Computed properties of Pb6Se3STe2 (C2)

Pb6Se3STe2 was modelled from Pb3S2Te (Immm) by replacing 75% of the S by Se in an ordered pattern.

How was it computed?
HSE06: hybrid DFT (VASP), gave the structure
r2SCAN: meta-GGA DFT (VASP), relaxed for itself
PET-OMAD-S: machine-learned potential, relaxed for itself
PBEsol: plane-wave DFT (Quantum ESPRESSO), relaxed for itself

Computing times, on virtual CPUs of a shared AMD EPYC server
Method | k-points | One run
HSE06 (VASP) | 2×2×2 | not given
PBEsol (Quantum ESPRESSO) | 4×4×3 | 5.3 min on 8 CPUs
r2SCAN (VASP) | 4×4×3 | not given
PET-OMAD-S | n/a | under 1 s on 1 CPU
One run is the wall time to compute the 12-atom cell from scratch, at fixed geometry with those k-points, plus any analysis of its bands, orbitals and charges, which differs between methods. Semilocal runs correct the energies, forces and stresses of HSE06 (VASP) for a coarse k-mesh, and a single run's time leaves them out.

Spin-orbit coupling is left out of the properties listed below, though the crystal holds Pb and Te. The formation energy's elemental references include the S8 molecule. The HSE06 k-mesh is coarse, which can put its gap about 0.05 eV off.

Where are the atoms?
Monoclinic, C2 (No. 5), with a = 7.675 Å, b = 13.274 Å, c = 7.678 Å, β = 109.9°
Se 2a (0, 0.4134, 0), 2b (0, 0.9157, 1/2), 2a (0, 0.0873, 0)
S 2b (0, 0.5872, 1/2)
Te 2a (0, 0.7540, 0), 2b (0, 0.2510, 1/2)
Pb 4c (0.256, 0.2449, 0.255), 4c (0.245, 0.5723, 0.253), 4c (0.246, 0.4285, 0.748)

What does the calculation predict?
Property | Method and value
Band gap (eV) | HSE06 gives 0.79, r2SCAN gives 0.65, PBEsol gives 0.16
Formation energy (eV/atom) | HSE06 gives −0.531, r2SCAN gives −0.598, PET-OMAD-S gives −0.462, PBEsol gives −0.463
Volume per atom (Å³) | HSE06 gives 30.65, r2SCAN gives 30.84, PET-OMAD-S gives 29.67, PBEsol gives 29.57

In HSE06 the valence edge is mainly Te p and Pb s; the conduction edge is mainly Pb p.

What is known of its stability?
At 0 K, PET-OMAD-S finds it unstable, with imaginary vibration at the zone centre (down to 27i cm⁻¹).